MgZr3Cu2NiAl2 (Amm2)

This crystal was derived from MgZr3Ir2NiAl2 (Amm2) by replacing Ir by Cu.

How was it computed?
We optimised the atoms and lattice with plane-wave r2SCAN, keeping the symmetry. For comparison we relaxed it with the hybrid HSE06 and PBEsol.

Computing times, on virtual CPUs of a shared AMD EPYC server
Method | k-points | One run
r2SCAN | 9×5×5 | 79 s on 1 CPU
PBEsol | 9×5×5 | 90 s on 1 CPU
r2SCAN+SOC | 9×5×5 | 1.8 min on 2 CPUs
HSE06 | 9×5×5 | 2.5 min on 6 CPUs
One run is the wall time to compute the 9-atom cell from scratch, at fixed geometry with those k-points, plus any analysis of its bands, orbitals and charges, which differs between methods.

The cell's proportions changed by 32% as it relaxed. The properties listed below are for a state with no moment on Ni. The resistivity is only the part that phonons cause in a perfect, ordered crystal, by the Boltzmann equation with harmonic phonons and no thermal expansion. In tests, half of 74 compounds measured 1.1 to 2 times r2SCAN's value, or 1.2 to 2.1 times PBEsol's, in part from their defects. A quarter measured more, carbides often several times as much, and a few about a third less than was computed. The mean over directions is the inverse of the mean conductivity, and is near a polycrystal's value. HSE06 tends to make a metal's bands too wide and its moments too large, so a GGA is often nearer to measurement.

Where are the atoms?
Orthorhombic, Amm2 (No. 38), with a = 4.093 Å, b = 11.218 Å, c = 6.582 Å
Mg 2a (0, 0, 0.999)
Al 4d (0, 0.3792, 0.130)
Ni 2b (1/2, 0, 0.742)
Zr 2b (1/2, 0, 0.353), 4e (1/2, 0.2931, 0.452)
Cu 4d (0, 0.1721, 0.261)

What does the calculation predict?
Property | Method and value
Formation energy (eV/atom) | r2SCAN gives −0.416, HSE06 gives −0.403, PBEsol gives −0.389
Volume per atom (Å³) | r2SCAN gives 16.79, HSE06 gives 16.86, PBEsol gives 16.47
Resistivity from phonons at 300 K (mean over directions), in μΩ cm | r2SCAN gives 67.8, PBEsol gives 73.8
Bulk modulus (GPa) | PBEsol gives 122

It has no band gap in r2SCAN. It has none in HSE06 either.

What is known of its stability?
At 0 K, r2SCAN finds no imaginary vibration in a supercell of 144 atoms.